Relaxed structures: AgAlOSe

Hydrostatic pressure was applied to AgAlOSe. The atoms and the lattice relaxed at each pressure.

AgAlOSe (Pmm2), at 0.5 GPa, relaxed in PBE+D3(BJ) (VASP):
{"group": "Pmm2", "cell": {"a": 2.899, "b": 5.164, "c": 6.218}, "sites": [["Ag", "1c", 0.5, 0, 0.2881], ["Al", "1b", 0, 0.5, 0.0045], ["O", "1d", 0.5, 0.5, 0.8555], ["Se", "1d", 0.5, 0.5, 0.3519]]}

AgAlOSe (Pmm2), at 1 GPa, relaxed in PBE+D3(BJ) (VASP):
{"group": "Pmm2", "cell": {"a": 2.893, "b": 5.135, "c": 6.15}, "sites": [["Ag", "1c", 0.5, 0, 0.2848], ["Al", "1b", 0, 0.5, 0.0052], ["O", "1d", 0.5, 0.5, 0.854], ["Se", "1d", 0.5, 0.5, 0.3559]]}

AgAlOSe (Pmm2), at 1.5 GPa, relaxed in PBE+D3(BJ) (VASP):
{"group": "Pmm2", "cell": {"a": 2.902, "b": 4.754, "c": 6.12}, "sites": [["Ag", "1c", 0.5, 0, 0.2085], ["Al", "1b", 0, 0.5, 0.0273], ["O", "1d", 0.5, 0.5, 0.8744], ["Se", "1d", 0.5, 0.5, 0.3898]]}

AgAlOSe (Pmm2), at 2 GPa, relaxed in PBE+D3(BJ) (VASP):
{"group": "Pmm2", "cell": {"a": 2.901, "b": 4.665, "c": 6.086}, "sites": [["Ag", "1c", 0.5, 0, 0.2024], ["Al", "1b", 0, 0.5, 0.0281], ["O", "1d", 0.5, 0.5, 0.8737], ["Se", "1d", 0.5, 0.5, 0.3958]]}
